Relaxed structures: MoPt2

The outermost plane of Pt on both faces of a (001) film of MoPt2 was replaced by Ni, Pd or Ag. The film has 9 atoms in its cell. They relaxed, at the in-plane lattice that an earlier step gave it.

A (001) film of MoPt2, about 12 Å thick, relaxed in PBE (SIESTA):
9
Lattice="3.9344 0 0 0 2.7432 0 0 0 23.9601" pbc="T T F"
Pt 0 0 6.444
Mo 1.967 1.372 7.773
Pt 0 0 9.173
Pt 1.967 1.372 10.613
Mo 0 0 11.98
Pt 1.967 1.372 13.348
Pt 0 0 14.787
Mo 1.967 1.372 16.187
Pt 0 0 17.516

A (001) film of MoPt2, about 12 Å thick, with Ni for the outermost Pt, relaxed in PBE (SIESTA):
9
Lattice="3.9344 0 0 0 2.7432 0 0 0 23.8382" pbc="T T F"
Ni 0 0 6.548
Mo 1.967 1.372 7.71
Pt 0 0 9.089
Pt 1.967 1.372 10.551
Mo 0 0 11.919
Pt 1.967 1.372 13.288
Pt 0 0 14.749
Mo 1.967 1.372 16.128
Ni 0 0 17.29

A (001) film of MoPt2, about 12 Å thick, with Pd for the outermost Pt, relaxed in PBE (SIESTA):
9
Lattice="3.9344 0 0 0 2.7432 0 0 0 23.8382" pbc="T T F"
Pd 0 0 6.337
Mo 1.967 1.372 7.767
Pt 0 0 9.076
Pt 1.967 1.372 10.549
Mo 0 0 11.919
Pt 1.967 1.372 13.289
Pt 0 0 14.762
Mo 1.967 1.372 16.071
Pd 0 0 17.501

A (001) film of MoPt2, about 12 Å thick, with Ag for the outermost Pt, relaxed in PBEsol (VASP):
9
Lattice="3.9344 0 0 0 2.7432 0 0 0 23.8382" pbc="T T F"
Ag 0 0 6.256
Mo 1.967 1.372 7.87
Pt 0 0 9.101
Pt 1.967 1.372 10.57
Mo 0 0 11.919
Pt 1.967 1.372 13.268
Pt 0 0 14.737
Mo 1.967 1.372 15.968
Ag 0 0 17.582

A (001) film of MoPt2, about 12 Å thick, with Ag for the outermost Pt, relaxed in PBE (SIESTA):
9
Lattice="3.9344 0 0 0 2.7432 0 0 0 23.8382" pbc="T T F"
Ag 0 0 6.074
Mo 1.967 1.372 7.789
Pt 0 0 9.036
Pt 1.967 1.372 10.547
Mo 0 0 11.919
Pt 1.967 1.372 13.291
Pt 0 0 14.803
Mo 1.967 1.372 16.049
Ag 0 0 17.765
